Relaxed structures: NiAs

The outermost plane of Ni on both faces of a (11-20) film of NiAs was replaced by Mn or Co. The film has 16 atoms in its cell. They relaxed, at the in-plane lattice that an earlier step gave it.

A (11-20) film of NiAs, about 7 Å thick, relaxed in PBE (VASP):
16
Lattice="5.0399 0 0 0 6.3339 0 0 0 18.4744" pbc="T T F"
As 3.78 1.186 6.447
As 1.26 5.148 6.447
Ni 0 3.167 6.802
Ni 2.52 3.167 6.802
Ni 0 0 8.199
Ni 2.52 0 8.199
As 1.26 2.067 8.4
As 3.78 4.267 8.4
As 3.78 1.1 10.074
As 1.26 5.234 10.074
Ni 0 3.167 10.275
Ni 2.52 3.167 10.275
Ni 0 0 11.672
Ni 2.52 0 11.672
As 1.26 1.981 12.027
As 3.78 4.353 12.027

A (11-20) film of NiAs, about 7 Å thick, with Mn for the outermost Ni, spin-polarized, relaxed in PBE (VASP):
16
Lattice="5.0399 0 0 0 6.3339 0 0 0 18.6093" pbc="T T F"
As 3.78 1.134 6.464
As 1.26 5.2 6.464
Mn 0 3.167 6.716
Mn 2.52 3.167 6.716
Ni 0 0 8.269
Ni 2.52 0 8.269
As 1.26 2.099 8.462
As 3.78 4.235 8.462
As 3.78 1.068 10.147
As 1.26 5.266 10.147
Ni 0 3.167 10.34
Ni 2.52 3.167 10.34
Mn 0 0 11.894
Mn 2.52 0 11.894
As 1.26 2.033 12.145
As 3.78 4.301 12.145

A (11-20) film of NiAs, about 7 Å thick, with Co for the outermost Ni, relaxed in PBE (VASP):
16
Lattice="5.0399 0 0 0 6.3339 0 0 0 18.6093" pbc="T T F"
As 3.78 1.321 6.416
As 1.26 5.013 6.416
Co 0 3.167 6.996
Co 2.52 3.167 6.996
Ni 0 0 8.15
Ni 2.52 0 8.15
As 1.26 2.074 8.515
As 3.78 4.26 8.515
As 3.78 1.093 10.094
As 1.26 5.241 10.094
Ni 0 3.167 10.46
Ni 2.52 3.167 10.46
Co 0 0 11.613
Co 2.52 0 11.613
As 1.26 1.846 12.193
As 3.78 4.488 12.193
